SrP2V2O8 (R-3)

The starting structure is that of BaNi2P2O8 (R-3), with Ni replaced by V, and Ba replaced by Sr.

VASP relaxed the atoms and the lattice in PBE+U, with PBE PAW potentials (O, P, V_pv, Sr_sv), a 520 eV cutoff, Gaussian smearing of 0.05 eV, U = 3.25 eV on V d and 6×6×6 k-points along the computed cell's own vectors. r2SCAN was run once at that geometry, with no U, from the same starting spins. The spins are collinear and spin–orbit coupling is left out, so no moment has an orbital part. An atom's moment is the part within a sphere round it, so the atoms' moments needn't add up to the cell's. In a test, such moments on V to Ni lay typically 0.2 to 0.4 μB from measured ordered moments. In a test, a search of spin orders like the one below ended with antiparallel spins for three in four known antiferromagnets, and with parallel ones for seven in eight ferromagnets.

Computing times, on virtual CPUs of a shared Intel Xeon server
Method | k-points | Work | Runs | Total CPU time
PBE+U (VASP) | 6×6×6 | 1 cell of 13 atoms, relaxed | 9 | 2 h
r2SCAN (VASP) | 6×6×6 | 1 cell of 13 atoms, fixed geometry | 1 | 17 min
A total includes any relaxation, mostly from another method's geometry, and further runs for band edges, spin states, other properties or references, whose cells and meshes can differ.

The PBE+U formation energy is against the pure elements, each relaxed by the same method but with no U on V. It includes the fitted corrections of Wang et al. (2021) that the Materials Project uses: −0.687 eV for each O and −1.700 eV for each V. In a test on known compounds, such values lay typically 0.05 eV per atom from measured enthalpies, and over 0.18 in one case of ten. It doesn't show whether the crystal is stable against other compounds.

The crystal is trigonal (R-3). Its 13-atom cell in fractional coordinates:
a, b, c = 4.904, 4.904, 8.135 Å; α, β, γ = 107.54°, 90°, 120°
O 0.6464 0.2928 0.9391
O 0.3536 0.7072 0.0609
O 0.7524 0.9012 0.3288
O 0.1488 0.5765 0.3288
O 0.4277 0.18 0.3288
O 0.2476 0.0988 0.6712
O 0.8512 0.4235 0.6712
O 0.5723 0.82 0.6712
P 0.5798 0.1597 0.7395
P 0.4202 0.8403 0.2605
V 0.8306 0.6611 0.4917
V 0.1694 0.3389 0.5083
Sr 0 0 0

Spin moments in μB, in the same order of atoms:
PBE+U: 0.00 0.00 0.00 0.00 0.00 0.00 0.00 0.00 0.00 0.00 2.61 −2.61 0.00
r2SCAN: 0.00 0.00 0.00 0.00 0.00 0.00 0.00 0.00 0.00 0.00 2.46 −2.46 0.00

Net spin moment of the 13-atom cell: PBE+U gives 0.00 μB, r2SCAN gives 0.00 μB
Formation energy: PBE+U gives −2.818 eV/atom
Volume: PBE+U gives 12.22 Å³ per atom

In PBE+U the state given has antiparallel spins that cancel, and a gap at the computed k-points. Its spins started with sizes of 3 μB on V. The crystal was first relaxed from a start with parallel spins, and two other patterns of signs were then tried at that geometry. The lower lay 253 meV per atom of V below the first state, so it was relaxed in its turn and is the one given. The first had parallel spins, with a net moment of 6.00 μB for this cell. An order that wasn't tried may lie lower. The relaxation kept the symmetry of the atoms and their starting spins. Any distortions of under 0.02 Å were then averaged out.